Crystal record: KLaZr2O6 (Pmm2)

The starting structure is that of BaTiO3 (P4mm), with Ti replaced by Zr and Ba replaced by equal parts of K and La in one ordered arrangement.

Method
VASP relaxed the cell in PBE, with PBE PAW potentials (O, K_sv, Zr_sv, La), a 520 eV cutoff, Gaussian smearing of 0.02 eV. That geometry also served for the hybrid PBE0@PBE (GPAW). A copy was also relaxed with the machine-learned potential SevenNet-0.

Computing times, on virtual CPUs of a shared server
Method | k-points | One run
PBE (VASP) | 6×3×6 | not given
r2SCAN (VASP) | 6×3×6 | not given
PBE0@PBE (GPAW) | 4×2×4 | 4.3 min on 8 CPUs
SevenNet-0 | n/a | under 1 s on 1 CPU
One run is the wall time to compute the 10-atom cell from scratch, at fixed geometry with those k-points, plus any analysis of its bands, orbitals and charges, which differs between methods.

A machine-learned potential finds that this structure, once disturbed, distorts and gains at least 29 meV per atom.

Structure
data_KLaZr2O6
_symmetry_space_group_name_H-M 'Pmm2'
_symmetry_Int_Tables_number 25
_cell_length_a 4.138
_cell_length_b 8.372
_cell_length_c 4.194
_cell_angle_alpha 90
_cell_angle_beta 90
_cell_angle_gamma 90
loop_
_atom_site_label
_atom_site_fract_x
_atom_site_fract_y
_atom_site_fract_z
O1 0.5 0.2817 0.9491
O2 0 0 0.9334
O3 0 0.2789 0.435
O4 0 0.5 0.9765
K1 0.5 0 0.4165
Zr1 0 0.2468 0.917
La1 0.5 0.5 0.3513

Stability
At 0 K, SevenNet-0 finds it unstable, with imaginary vibration in a supercell of 40 atoms (down to 129i cm⁻¹).

Properties
Method | Band gap (eV) | Formation energy (eV/atom) | Volume per atom (Å³) | Bulk modulus (GPa)
PBE | 3.29 | −3.221 | 14.53 | n/a
PBE0@PBE | 6.05 | n/a | n/a | n/a
SevenNet-0 | n/a | −3.175 | 14.79 | 127

In PBE the gap is indirect; the valence edge is mainly O p; the conduction edge is mainly Zr d.